Relaxed structures: C18H14N2S4

Biaxial strain was applied to C18H14N2S4 in the (100) plane. Positive strain is tensile. The atoms and the rest of the lattice relaxed, so that the only stress is the imposed one.

C18H14N2S4 (P21/c), relaxed in r2SCAN+D3(BJ):
{"group": "P2_1/c", "cell": {"a": 8.43, "b": 12.846, "c": 7.912, "beta": 103.12}, "sites": [["C", "4e", 0.1796, 0.1692, 0.797], ["C", "4e", 0.2471, 0.0946, 0.0928], ["C", "4e", 0.2473, 0.7206, 0.285], ["C", "4e", 0.3074, 0.0512, 0.2585], ["C", "4e", 0.3108, 0.6178, 0.3675], ["C", "4e", 0.3447, 0.1657, 0.8594], ["C", "4e", 0.3833, 0.1228, 0.0281], ["C", "4e", 0.4432, 0.5158, 0.0473], ["C", "4e", 0.4784, 0.0546, 0.2883], ["H", "4e", 0.1151, 0.1971, 0.6717], ["H", "4e", 0.1242, 0.7339, 0.3019], ["H", "4e", 0.2344, 0.5531, 0.3073], ["H", "4e", 0.2428, 0.72, 0.1462], ["H", "4e", 0.3101, 0.6162, 0.5052], ["H", "4e", 0.3235, 0.7146, 0.8447], ["H", "4e", 0.4306, 0.1922, 0.786], ["N", "4e", 0.4762, 0.5968, 0.3528], ["S", "4e", 0.0704, 0.1204, 0.941], ["S", "4e", 0.2419, 0.0022, 0.4353]]}

C18H14N2S4 (P21/c), relaxed in rVV10:
{"group": "P2_1/c", "cell": {"a": 8.413, "b": 12.873, "c": 7.874, "beta": 102.48}, "sites": [["C", "4e", 0.1802, 0.1694, 0.7914], ["C", "4e", 0.2412, 0.7217, 0.2826], ["C", "4e", 0.247, 0.0947, 0.0905], ["C", "4e", 0.3068, 0.0509, 0.257], ["C", "4e", 0.3076, 0.6202, 0.3703], ["C", "4e", 0.3459, 0.1676, 0.8549], ["C", "4e", 0.3841, 0.1247, 0.025], ["C", "4e", 0.4429, 0.5167, 0.0477], ["C", "4e", 0.4788, 0.0559, 0.2872], ["H", "4e", 0.1157, 0.197, 0.6651], ["H", "4e", 0.1169, 0.7342, 0.3007], ["H", "4e", 0.232, 0.5541, 0.313], ["H", "4e", 0.2364, 0.7189, 0.1421], ["H", "4e", 0.3065, 0.6209, 0.5095], ["H", "4e", 0.3158, 0.7116, 0.8388], ["H", "4e", 0.4329, 0.1953, 0.7811], ["N", "4e", 0.4747, 0.5997, 0.3548], ["S", "4e", 0.069, 0.1189, 0.9372], ["S", "4e", 0.2397, 0.0001, 0.4354]]}

C18H14N2S4 (P21/c), relaxed in r2SCAN+D4:
{"group": "P2_1/c", "cell": {"a": 8.462, "b": 12.88, "c": 7.924, "beta": 103.31}, "sites": [["C", "4e", 0.1794, 0.1689, 0.7977], ["C", "4e", 0.2476, 0.0944, 0.093], ["C", "4e", 0.2484, 0.7202, 0.284], ["C", "4e", 0.308, 0.051, 0.2585], ["C", "4e", 0.3119, 0.6176, 0.3666], ["C", "4e", 0.3441, 0.1654, 0.8601], ["C", "4e", 0.3831, 0.1225, 0.0285], ["C", "4e", 0.4435, 0.5157, 0.0471], ["C", "4e", 0.4784, 0.0544, 0.2886], ["H", "4e", 0.1148, 0.1969, 0.6726], ["H", "4e", 0.1259, 0.7335, 0.3008], ["H", "4e", 0.2355, 0.5531, 0.3065], ["H", "4e", 0.2435, 0.7196, 0.1453], ["H", "4e", 0.3114, 0.6162, 0.5041], ["H", "4e", 0.3246, 0.7152, 0.8436], ["H", "4e", 0.4294, 0.1919, 0.7869], ["N", "4e", 0.4766, 0.5966, 0.3523], ["S", "4e", 0.0711, 0.1201, 0.9414], ["S", "4e", 0.2428, 0.0021, 0.4347]]}

C18H14N2S4 (P21/c), relaxed in HSE06+D3(BJ):
{"group": "P2_1/c", "cell": {"a": 8.444, "b": 12.964, "c": 7.88, "beta": 103.06}, "sites": [["C", "4e", 0.1808, 0.1685, 0.7975], ["C", "4e", 0.246, 0.7196, 0.2844], ["C", "4e", 0.2483, 0.0946, 0.093], ["C", "4e", 0.3085, 0.0515, 0.2592], ["C", "4e", 0.3122, 0.6186, 0.367], ["C", "4e", 0.3449, 0.166, 0.8599], ["C", "4e", 0.3837, 0.1234, 0.0292], ["C", "4e", 0.4434, 0.5164, 0.0465], ["C", "4e", 0.4784, 0.0559, 0.2891], ["H", "4e", 0.1165, 0.1963, 0.6719], ["H", "4e", 0.123, 0.7313, 0.3019], ["H", "4e", 0.2364, 0.554, 0.3081], ["H", "4e", 0.2409, 0.7193, 0.1449], ["H", "4e", 0.312, 0.6173, 0.5052], ["H", "4e", 0.3202, 0.7154, 0.8435], ["H", "4e", 0.4304, 0.1931, 0.7866], ["N", "4e", 0.4764, 0.5988, 0.3513], ["S", "4e", 0.0725, 0.1196, 0.9411], ["S", "4e", 0.2433, 0.0007, 0.4342]]}

C18H14N2S4 (P21/c), -1% biaxial strain in the (100) plane, relaxed in r2SCAN+D3(BJ):
{"group": "P2_1/c", "cell": {"a": 8.481, "b": 12.679, "c": 7.85, "beta": 103.04}, "sites": [["C", "4e", 0.1771, 0.1697, 0.7926], ["C", "4e", 0.2462, 0.0951, 0.0911], ["C", "4e", 0.2469, 0.7203, 0.28], ["C", "4e", 0.3071, 0.0511, 0.2578], ["C", "4e", 0.3144, 0.6192, 0.371], ["C", "4e", 0.3413, 0.1673, 0.8547], ["C", "4e", 0.3809, 0.1244, 0.0249], ["C", "4e", 0.444, 0.5162, 0.0482], ["C", "4e", 0.477, 0.0553, 0.2867], ["H", "4e", 0.1121, 0.1972, 0.6664], ["H", "4e", 0.1245, 0.733, 0.2975], ["H", "4e", 0.2403, 0.5516, 0.3163], ["H", "4e", 0.2409, 0.7155, 0.1399], ["H", "4e", 0.3151, 0.6214, 0.51], ["H", "4e", 0.3203, 0.7117, 0.8335], ["H", "4e", 0.4258, 0.1945, 0.7799], ["N", "4e", 0.4789, 0.5988, 0.3557], ["S", "4e", 0.07, 0.1197, 0.9388], ["S", "4e", 0.2435, 0.0016, 0.4368]]}

C18H14N2S4 (P21/c), -1% biaxial strain in the (100) plane, relaxed in rVV10:
{"group": "P2_1/c", "cell": {"a": 8.479, "b": 12.728, "c": 7.8, "beta": 102.53}, "sites": [["C", "4e", 0.1762, 0.1699, 0.786], ["C", "4e", 0.243, 0.7218, 0.2834], ["C", "4e", 0.2454, 0.0955, 0.0885], ["C", "4e", 0.3063, 0.0514, 0.2563], ["C", "4e", 0.3129, 0.6212, 0.3757], ["C", "4e", 0.3408, 0.1691, 0.849], ["C", "4e", 0.3804, 0.1263, 0.0211], ["C", "4e", 0.444, 0.5171, 0.0487], ["C", "4e", 0.4768, 0.0568, 0.2854], ["H", "4e", 0.1109, 0.1971, 0.6586], ["H", "4e", 0.1202, 0.7338, 0.3036], ["H", "4e", 0.2357, 0.7166, 0.1413], ["H", "4e", 0.2392, 0.553, 0.3215], ["H", "4e", 0.3137, 0.6238, 0.5165], ["H", "4e", 0.3158, 0.7092, 0.8355], ["H", "4e", 0.4261, 0.1973, 0.7735], ["N", "4e", 0.4785, 0.6015, 0.3584], ["S", "4e", 0.0677, 0.1185, 0.9346], ["S", "4e", 0.2416, 0.5002, 0.9374]]}

C18H14N2S4 (P21/c), -1% biaxial strain in the (100) plane, relaxed in r2SCAN+D4:
{"group": "P2_1/c", "cell": {"a": 8.511, "b": 12.736, "c": 7.852, "beta": 103.15}, "sites": [["C", "4e", 0.1772, 0.1695, 0.7931], ["C", "4e", 0.247, 0.0948, 0.0912], ["C", "4e", 0.248, 0.7199, 0.2798], ["C", "4e", 0.3078, 0.051, 0.2578], ["C", "4e", 0.3153, 0.6191, 0.3705], ["C", "4e", 0.341, 0.1671, 0.8551], ["C", "4e", 0.3809, 0.1242, 0.0251], ["C", "4e", 0.4442, 0.5162, 0.048], ["C", "4e", 0.4771, 0.0553, 0.2869], ["H", "4e", 0.1122, 0.1972, 0.667], ["H", "4e", 0.126, 0.7326, 0.2969], ["H", "4e", 0.2412, 0.5519, 0.3155], ["H", "4e", 0.2422, 0.7155, 0.1397], ["H", "4e", 0.316, 0.6212, 0.5095], ["H", "4e", 0.3213, 0.7124, 0.8338], ["H", "4e", 0.4249, 0.1944, 0.7803], ["N", "4e", 0.4792, 0.5986, 0.3553], ["S", "4e", 0.0709, 0.1195, 0.9391], ["S", "4e", 0.2444, 0.0014, 0.4363]]}

C18H14N2S4 (P21/c), -1% biaxial strain in the (100) plane, relaxed in HSE06+D3(BJ):
{"group": "P2_1/c", "cell": {"a": 8.5, "b": 12.8, "c": 7.823, "beta": 103.1}, "sites": [["C", "4e", 0.1779, 0.1687, 0.7928], ["C", "4e", 0.2463, 0.719, 0.2792], ["C", "4e", 0.2473, 0.0951, 0.0911], ["C", "4e", 0.3082, 0.0516, 0.2584], ["C", "4e", 0.3161, 0.6197, 0.3704], ["C", "4e", 0.341, 0.1671, 0.8547], ["C", "4e", 0.381, 0.1246, 0.0257], ["C", "4e", 0.4443, 0.5167, 0.0473], ["C", "4e", 0.4768, 0.0566, 0.2875], ["H", "4e", 0.1129, 0.1962, 0.6662], ["H", "4e", 0.1239, 0.7302, 0.2965], ["H", "4e", 0.2404, 0.7148, 0.1388], ["H", "4e", 0.2424, 0.5524, 0.3168], ["H", "4e", 0.3172, 0.6221, 0.5099], ["H", "4e", 0.3177, 0.7128, 0.8329], ["H", "4e", 0.425, 0.1945, 0.7799], ["N", "4e", 0.4794, 0.6002, 0.3543], ["S", "4e", 0.0717, 0.1191, 0.9387], ["S", "4e", 0.245, 0.0004, 0.4357]]}

C18H14N2S4 (P21/c), -0.5% biaxial strain in the (100) plane, relaxed in r2SCAN+D3(BJ):
{"group": "P2_1/c", "cell": {"a": 8.453, "b": 12.743, "c": 7.889, "beta": 103.15}, "sites": [["C", "4e", 0.179, 0.1693, 0.7946], ["C", "4e", 0.2458, 0.7204, 0.2807], ["C", "4e", 0.2469, 0.0948, 0.0917], ["C", "4e", 0.3074, 0.051, 0.2578], ["C", "4e", 0.312, 0.6185, 0.3683], ["C", "4e", 0.3437, 0.1666, 0.8574], ["C", "4e", 0.3826, 0.1237, 0.0268], ["C", "4e", 0.4434, 0.5161, 0.0475], ["C", "4e", 0.478, 0.055, 0.2877], ["H", "4e", 0.1144, 0.197, 0.6688], ["H", "4e", 0.123, 0.7333, 0.2979], ["H", "4e", 0.2369, 0.552, 0.3112], ["H", "4e", 0.2402, 0.7173, 0.1412], ["H", "4e", 0.312, 0.6192, 0.5065], ["H", "4e", 0.3205, 0.7128, 0.8365], ["H", "4e", 0.4291, 0.1936, 0.7838], ["N", "4e", 0.4771, 0.598, 0.3536], ["S", "4e", 0.0705, 0.1198, 0.9391], ["S", "4e", 0.2425, 0.0016, 0.4352]]}

C18H14N2S4 (P21/c), -0.5% biaxial strain in the (100) plane, relaxed in rVV10:
{"group": "P2_1/c", "cell": {"a": 8.436, "b": 12.792, "c": 7.84, "beta": 102.3}, "sites": [["C", "4e", 0.1791, 0.1699, 0.79], ["C", "4e", 0.2411, 0.7217, 0.2841], ["C", "4e", 0.2467, 0.0954, 0.0905], ["C", "4e", 0.3068, 0.0514, 0.2573], ["C", "4e", 0.3097, 0.6206, 0.3737], ["C", "4e", 0.3442, 0.1684, 0.8527], ["C", "4e", 0.3828, 0.1257, 0.0237], ["C", "4e", 0.4433, 0.5169, 0.0484], ["C", "4e", 0.4782, 0.0564, 0.2865], ["H", "4e", 0.1144, 0.1973, 0.6633], ["H", "4e", 0.1177, 0.7339, 0.3041], ["H", "4e", 0.2347, 0.7177, 0.1428], ["H", "4e", 0.2349, 0.5533, 0.3186], ["H", "4e", 0.3098, 0.6223, 0.5138], ["H", "4e", 0.315, 0.7104, 0.8377], ["H", "4e", 0.4305, 0.1962, 0.7778], ["N", "4e", 0.4761, 0.6006, 0.3565], ["S", "4e", 0.0688, 0.1192, 0.9375], ["S", "4e", 0.2406, 0.0003, 0.4373]]}

C18H14N2S4 (P21/c), -0.5% biaxial strain in the (100) plane, relaxed in r2SCAN+D4:
{"group": "P2_1/c", "cell": {"a": 8.485, "b": 12.8, "c": 7.892, "beta": 103.29}, "sites": [["C", "4e", 0.1789, 0.1691, 0.795], ["C", "4e", 0.2471, 0.7199, 0.2803], ["C", "4e", 0.2476, 0.0945, 0.0917], ["C", "4e", 0.308, 0.0509, 0.2578], ["C", "4e", 0.3131, 0.6184, 0.3678], ["C", "4e", 0.3431, 0.1664, 0.8578], ["C", "4e", 0.3825, 0.1234, 0.0269], ["C", "4e", 0.4438, 0.5161, 0.0473], ["C", "4e", 0.4779, 0.0549, 0.2879], ["H", "4e", 0.1142, 0.197, 0.6694], ["H", "4e", 0.1247, 0.7327, 0.2971], ["H", "4e", 0.2381, 0.5522, 0.3105], ["H", "4e", 0.2417, 0.717, 0.141], ["H", "4e", 0.3132, 0.619, 0.506], ["H", "4e", 0.3216, 0.7137, 0.8367], ["H", "4e", 0.4279, 0.1934, 0.7841], ["N", "4e", 0.4775, 0.5978, 0.3534], ["S", "4e", 0.0714, 0.1196, 0.9395], ["S", "4e", 0.2435, 0.0015, 0.4348]]}

C18H14N2S4 (P21/c), -0.5% biaxial strain in the (100) plane, relaxed in HSE06+D3(BJ):
{"group": "P2_1/c", "cell": {"a": 8.474, "b": 12.864, "c": 7.862, "beta": 103.28}, "sites": [["C", "4e", 0.1797, 0.1683, 0.7942], ["C", "4e", 0.245, 0.719, 0.2798], ["C", "4e", 0.248, 0.0946, 0.0912], ["C", "4e", 0.3084, 0.0514, 0.258], ["C", "4e", 0.3137, 0.619, 0.3674], ["C", "4e", 0.3434, 0.1665, 0.8574], ["C", "4e", 0.3826, 0.124, 0.0275], ["C", "4e", 0.4438, 0.5167, 0.0465], ["C", "4e", 0.4777, 0.0562, 0.2885], ["H", "4e", 0.1152, 0.1958, 0.668], ["H", "4e", 0.1222, 0.7302, 0.2969], ["H", "4e", 0.2392, 0.7165, 0.1399], ["H", "4e", 0.2393, 0.5527, 0.3112], ["H", "4e", 0.3142, 0.6197, 0.5061], ["H", "4e", 0.3175, 0.714, 0.8359], ["H", "4e", 0.4283, 0.1939, 0.784], ["N", "4e", 0.4776, 0.5996, 0.3521], ["S", "4e", 0.0723, 0.1189, 0.9382], ["S", "4e", 0.244, 0.0003, 0.4336]]}

C18H14N2S4 (P21/c), +0.5% biaxial strain in the (100) plane, relaxed in r2SCAN+D3(BJ):
{"group": "P2_1/c", "cell": {"a": 8.411, "b": 12.871, "c": 7.968, "beta": 103.22}, "sites": [["C", "4e", 0.1818, 0.1687, 0.8001], ["C", "4e", 0.2425, 0.7183, 0.2775], ["C", "4e", 0.2481, 0.0942, 0.0941], ["C", "4e", 0.3078, 0.051, 0.2589], ["C", "4e", 0.3082, 0.617, 0.3634], ["C", "4e", 0.3472, 0.165, 0.8632], ["C", "4e", 0.3851, 0.1223, 0.0308], ["C", "4e", 0.4428, 0.5158, 0.0465], ["C", "4e", 0.4794, 0.0544, 0.2898], ["H", "4e", 0.1176, 0.1965, 0.6754], ["H", "4e", 0.1185, 0.7307, 0.2928], ["H", "4e", 0.2327, 0.5514, 0.3059], ["H", "4e", 0.2387, 0.7161, 0.1397], ["H", "4e", 0.3076, 0.6173, 0.5001], ["H", "4e", 0.3171, 0.7158, 0.8349], ["H", "4e", 0.4338, 0.1913, 0.791], ["N", "4e", 0.4744, 0.5966, 0.3499], ["S", "4e", 0.0715, 0.1202, 0.9424], ["S", "4e", 0.2412, 0.0021, 0.4338]]}

C18H14N2S4 (P21/c), +0.5% biaxial strain in the (100) plane, relaxed in rVV10:
{"group": "P2_1/c", "cell": {"a": 8.393, "b": 12.921, "c": 7.919, "beta": 102.65}, "sites": [["C", "4e", 0.1816, 0.1688, 0.7934], ["C", "4e", 0.2397, 0.7211, 0.2819], ["C", "4e", 0.2476, 0.0945, 0.0912], ["C", "4e", 0.3056, 0.6193, 0.3674], ["C", "4e", 0.307, 0.051, 0.2571], ["C", "4e", 0.3477, 0.1666, 0.8575], ["C", "4e", 0.3854, 0.124, 0.0269], ["C", "4e", 0.4426, 0.5165, 0.0471], ["C", "4e", 0.4796, 0.0555, 0.2883], ["H", "4e", 0.1149, 0.7334, 0.2989], ["H", "4e", 0.1174, 0.1964, 0.6675], ["H", "4e", 0.2296, 0.5538, 0.3086], ["H", "4e", 0.2357, 0.7194, 0.1423], ["H", "4e", 0.304, 0.6191, 0.5057], ["H", "4e", 0.3147, 0.7128, 0.8399], ["H", "4e", 0.4354, 0.1938, 0.7847], ["N", "4e", 0.4733, 0.5989, 0.3527], ["S", "4e", 0.0693, 0.1189, 0.9379], ["S", "4e", 0.2389, 0.0004, 0.4341]]}

C18H14N2S4 (P21/c), +0.5% biaxial strain in the (100) plane, relaxed in r2SCAN+D4:
{"group": "P2_1/c", "cell": {"a": 8.439, "b": 12.929, "c": 7.971, "beta": 103.35}, "sites": [["C", "4e", 0.1818, 0.1685, 0.8005], ["C", "4e", 0.2434, 0.7177, 0.2769], ["C", "4e", 0.2487, 0.094, 0.0941], ["C", "4e", 0.3084, 0.0508, 0.2589], ["C", "4e", 0.3091, 0.6168, 0.3628], ["C", "4e", 0.3468, 0.1648, 0.8636], ["C", "4e", 0.3851, 0.1221, 0.031], ["C", "4e", 0.443, 0.5158, 0.0463], ["C", "4e", 0.4794, 0.0543, 0.29], ["H", "4e", 0.1175, 0.1964, 0.6759], ["H", "4e", 0.1197, 0.73, 0.2917], ["H", "4e", 0.2337, 0.5515, 0.3052], ["H", "4e", 0.2397, 0.7157, 0.1392], ["H", "4e", 0.3085, 0.6171, 0.4995], ["H", "4e", 0.3177, 0.7166, 0.8346], ["H", "4e", 0.4328, 0.1912, 0.7914], ["N", "4e", 0.4747, 0.5964, 0.3496], ["S", "4e", 0.0723, 0.1199, 0.9426], ["S", "4e", 0.2421, 0.0018, 0.4333]]}

C18H14N2S4 (P21/c), +0.5% biaxial strain in the (100) plane, relaxed in HSE06+D3(BJ):
{"group": "P2_1/c", "cell": {"a": 8.427, "b": 12.994, "c": 7.941, "beta": 103.24}, "sites": [["C", "4e", 0.1827, 0.1678, 0.8005], ["C", "4e", 0.2417, 0.7171, 0.2763], ["C", "4e", 0.2492, 0.0942, 0.0941], ["C", "4e", 0.3088, 0.0513, 0.2595], ["C", "4e", 0.3097, 0.6176, 0.3625], ["C", "4e", 0.3471, 0.1652, 0.8637], ["C", "4e", 0.3853, 0.1227, 0.0319], ["C", "4e", 0.4431, 0.5164, 0.0457], ["C", "4e", 0.4792, 0.0556, 0.2906], ["H", "4e", 0.1175, 0.728, 0.2914], ["H", "4e", 0.1186, 0.1955, 0.6755], ["H", "4e", 0.2348, 0.5522, 0.3061], ["H", "4e", 0.2378, 0.7153, 0.1382], ["H", "4e", 0.3094, 0.618, 0.4996], ["H", "4e", 0.3141, 0.7168, 0.8336], ["H", "4e", 0.4333, 0.192, 0.7916], ["N", "4e", 0.4748, 0.5982, 0.3483], ["S", "4e", 0.0733, 0.1193, 0.9423], ["S", "4e", 0.2427, 0.0007, 0.4326]]}

C18H14N2S4 (P21/c), +1% biaxial strain in the (100) plane, relaxed in r2SCAN+D3(BJ):
{"group": "P2_1/c", "cell": {"a": 8.403, "b": 12.935, "c": 8.008, "beta": 103.54}, "sites": [["C", "4e", 0.1818, 0.1682, 0.8016], ["C", "4e", 0.2438, 0.7184, 0.2805], ["C", "4e", 0.2479, 0.0941, 0.0945], ["C", "4e", 0.3075, 0.6158, 0.3612], ["C", "4e", 0.3075, 0.0509, 0.2589], ["C", "4e", 0.3476, 0.1641, 0.8652], ["C", "4e", 0.3854, 0.1214, 0.0322], ["C", "4e", 0.4426, 0.5154, 0.0461], ["C", "4e", 0.4796, 0.0538, 0.2905], ["H", "4e", 0.1176, 0.1962, 0.6773], ["H", "4e", 0.1196, 0.7309, 0.2951], ["H", "4e", 0.2311, 0.5518, 0.2998], ["H", "4e", 0.2406, 0.7189, 0.1436], ["H", "4e", 0.3062, 0.6135, 0.497], ["H", "4e", 0.3197, 0.7174, 0.8419], ["H", "4e", 0.4345, 0.1899, 0.7939], ["N", "4e", 0.474, 0.5954, 0.3485], ["S", "4e", 0.071, 0.1204, 0.9426], ["S", "4e", 0.2407, 0.0027, 0.4327]]}

C18H14N2S4 (P21/c), +1% biaxial strain in the (100) plane, relaxed in rVV10:
{"group": "P2_1/c", "cell": {"a": 8.347, "b": 12.985, "c": 7.958, "beta": 102.33}, "sites": [["C", "4e", 0.1848, 0.1694, 0.7984], ["C", "4e", 0.2406, 0.7225, 0.2812], ["C", "4e", 0.2489, 0.0938, 0.0933], ["C", "4e", 0.3022, 0.62, 0.3644], ["C", "4e", 0.3076, 0.0503, 0.2581], ["C", "4e", 0.3514, 0.1665, 0.8619], ["C", "4e", 0.388, 0.1231, 0.0296], ["C", "4e", 0.4419, 0.5162, 0.0469], ["C", "4e", 0.481, 0.0547, 0.2892], ["H", "4e", 0.1154, 0.7367, 0.2981], ["H", "4e", 0.1211, 0.1977, 0.6737], ["H", "4e", 0.2242, 0.5559, 0.3045], ["H", "4e", 0.2376, 0.7214, 0.1425], ["H", "4e", 0.2989, 0.6192, 0.5016], ["H", "4e", 0.3182, 0.7131, 0.8402], ["H", "4e", 0.4402, 0.1938, 0.7901], ["N", "4e", 0.4706, 0.5978, 0.3509], ["S", "4e", 0.0707, 0.1193, 0.9413], ["S", "4e", 0.2378, 0.0005, 0.4342]]}

C18H14N2S4 (P21/c), +1% biaxial strain in the (100) plane, relaxed in r2SCAN+D4:
{"group": "P2_1/c", "cell": {"a": 8.428, "b": 12.993, "c": 8.011, "beta": 103.61}, "sites": [["C", "4e", 0.1816, 0.1679, 0.8023], ["C", "4e", 0.245, 0.718, 0.2799], ["C", "4e", 0.2484, 0.0937, 0.0947], ["C", "4e", 0.3081, 0.0507, 0.259], ["C", "4e", 0.3085, 0.6159, 0.3609], ["C", "4e", 0.3471, 0.1637, 0.8657], ["C", "4e", 0.3852, 0.1211, 0.0324], ["C", "4e", 0.4428, 0.5154, 0.0459], ["C", "4e", 0.4795, 0.0537, 0.2907], ["H", "4e", 0.1173, 0.1959, 0.6781], ["H", "4e", 0.1213, 0.7308, 0.2946], ["H", "4e", 0.2319, 0.5522, 0.2999], ["H", "4e", 0.2415, 0.7183, 0.1428], ["H", "4e", 0.3074, 0.6139, 0.4967], ["H", "4e", 0.3211, 0.7181, 0.8409], ["H", "4e", 0.4335, 0.1897, 0.7943], ["N", "4e", 0.4743, 0.5953, 0.3482], ["S", "4e", 0.0716, 0.12, 0.9432], ["S", "4e", 0.2415, 0.0024, 0.4324]]}

C18H14N2S4 (P21/c), +1% biaxial strain in the (100) plane, relaxed in HSE06+D3(BJ):
{"group": "P2_1/c", "cell": {"a": 8.414, "b": 13.058, "c": 7.981, "beta": 103.48}, "sites": [["C", "4e", 0.1825, 0.1674, 0.8026], ["C", "4e", 0.2438, 0.7178, 0.28], ["C", "4e", 0.2488, 0.0939, 0.095], ["C", "4e", 0.3085, 0.0512, 0.2598], ["C", "4e", 0.3091, 0.6168, 0.3606], ["C", "4e", 0.3473, 0.1642, 0.8659], ["C", "4e", 0.3854, 0.1218, 0.0334], ["C", "4e", 0.4429, 0.516, 0.0453], ["C", "4e", 0.4793, 0.055, 0.2913], ["H", "4e", 0.1184, 0.1952, 0.678], ["H", "4e", 0.1197, 0.7293, 0.2952], ["H", "4e", 0.2328, 0.5532, 0.3003], ["H", "4e", 0.2399, 0.7186, 0.1425], ["H", "4e", 0.3081, 0.6147, 0.4968], ["H", "4e", 0.3184, 0.7181, 0.841], ["H", "4e", 0.4339, 0.1905, 0.7946], ["N", "4e", 0.4744, 0.597, 0.347], ["S", "4e", 0.0726, 0.1195, 0.9432], ["S", "4e", 0.242, 0.0013, 0.432]]}

C18H14N2S4 (P21/c), +1% biaxial strain in the (100) plane, other dimensions held, relaxed in r2SCAN+D3(BJ):
{"group": "P2_1/c", "cell": {"a": 8.451, "b": 12.935, "c": 8.009, "beta": 103.52}, "sites": [["C", "4e", 0.1812, 0.1683, 0.8024], ["C", "4e", 0.2476, 0.7194, 0.2818], ["C", "4e", 0.2481, 0.0939, 0.0951], ["C", "4e", 0.308, 0.0507, 0.2594], ["C", "4e", 0.3102, 0.6166, 0.3621], ["C", "4e", 0.3462, 0.1642, 0.8654], ["C", "4e", 0.3844, 0.1214, 0.0322], ["C", "4e", 0.4431, 0.5155, 0.0463], ["C", "4e", 0.479, 0.0538, 0.2904], ["H", "4e", 0.117, 0.1964, 0.6783], ["H", "4e", 0.1248, 0.7329, 0.298], ["H", "4e", 0.2334, 0.5528, 0.3011], ["H", "4e", 0.2428, 0.7195, 0.1444], ["H", "4e", 0.3093, 0.6145, 0.4981], ["H", "4e", 0.3245, 0.7168, 0.8421], ["H", "4e", 0.4323, 0.1903, 0.7937], ["N", "4e", 0.4754, 0.5955, 0.3489], ["S", "4e", 0.0718, 0.1202, 0.9438], ["S", "4e", 0.2421, 0.0024, 0.4335]]}

C18H14N2S4 (P21/c), +1% biaxial strain in the (100) plane, other dimensions held, relaxed in rVV10:
{"group": "P2_1/c", "cell": {"a": 8.422, "b": 12.985, "c": 7.958, "beta": 102.61}, "sites": [["C", "4e", 0.1823, 0.169, 0.7978], ["C", "4e", 0.2435, 0.7219, 0.283], ["C", "4e", 0.2482, 0.094, 0.0934], ["C", "4e", 0.3066, 0.6195, 0.366], ["C", "4e", 0.3076, 0.0505, 0.2583], ["C", "4e", 0.3478, 0.1663, 0.861], ["C", "4e", 0.3855, 0.1233, 0.0291], ["C", "4e", 0.4428, 0.5163, 0.0471], ["C", "4e", 0.4796, 0.0549, 0.289], ["H", "4e", 0.1181, 0.1971, 0.673], ["H", "4e", 0.1194, 0.7352, 0.3002], ["H", "4e", 0.2297, 0.5551, 0.3062], ["H", "4e", 0.2398, 0.721, 0.1441], ["H", "4e", 0.3046, 0.6184, 0.5035], ["H", "4e", 0.3199, 0.7134, 0.8421], ["H", "4e", 0.4351, 0.1934, 0.7885], ["N", "4e", 0.4735, 0.598, 0.3515], ["S", "4e", 0.0704, 0.1191, 0.9415], ["S", "4e", 0.2398, 0.0005, 0.4348]]}

C18H14N2S4 (P21/c), +1% biaxial strain in the (100) plane, other dimensions held, relaxed in r2SCAN+D4:
{"group": "P2_1/c", "cell": {"a": 8.474, "b": 12.993, "c": 8.011, "beta": 103.54}, "sites": [["C", "4e", 0.1814, 0.1682, 0.8035], ["C", "4e", 0.2485, 0.7188, 0.2812], ["C", "4e", 0.2487, 0.0936, 0.0956], ["C", "4e", 0.3086, 0.0506, 0.2597], ["C", "4e", 0.3109, 0.6165, 0.3618], ["C", "4e", 0.3459, 0.164, 0.8661], ["C", "4e", 0.3844, 0.1212, 0.0326], ["C", "4e", 0.4433, 0.5155, 0.0463], ["C", "4e", 0.479, 0.0537, 0.2906], ["H", "4e", 0.1171, 0.1964, 0.6797], ["H", "4e", 0.1259, 0.7322, 0.2967], ["H", "4e", 0.2342, 0.5529, 0.3009], ["H", "4e", 0.2444, 0.719, 0.1441], ["H", "4e", 0.31, 0.6144, 0.4977], ["H", "4e", 0.325, 0.7176, 0.8419], ["H", "4e", 0.4315, 0.1901, 0.7942], ["N", "4e", 0.4756, 0.5953, 0.3486], ["S", "4e", 0.0726, 0.12, 0.9448], ["S", "4e", 0.243, 0.0022, 0.4335]]}

C18H14N2S4 (P21/c), +1% biaxial strain in the (100) plane, other dimensions held, relaxed in HSE06+D3(BJ):
{"group": "P2_1/c", "cell": {"a": 8.465, "b": 13.058, "c": 7.981, "beta": 103.46}, "sites": [["C", "4e", 0.1819, 0.1676, 0.8036], ["C", "4e", 0.2469, 0.7182, 0.2814], ["C", "4e", 0.249, 0.0938, 0.0957], ["C", "4e", 0.3089, 0.0511, 0.2603], ["C", "4e", 0.3118, 0.6172, 0.3616], ["C", "4e", 0.3458, 0.1645, 0.8662], ["C", "4e", 0.3844, 0.1219, 0.0335], ["C", "4e", 0.4434, 0.516, 0.0456], ["C", "4e", 0.4787, 0.055, 0.2912], ["H", "4e", 0.1176, 0.1956, 0.6793], ["H", "4e", 0.1239, 0.73, 0.2973], ["H", "4e", 0.2357, 0.5536, 0.3015], ["H", "4e", 0.2424, 0.719, 0.1438], ["H", "4e", 0.3113, 0.615, 0.498], ["H", "4e", 0.3215, 0.7178, 0.842], ["H", "4e", 0.4314, 0.1911, 0.7945], ["N", "4e", 0.476, 0.5972, 0.3474], ["S", "4e", 0.0733, 0.1194, 0.9446], ["S", "4e", 0.2435, 0.0011, 0.433]]}
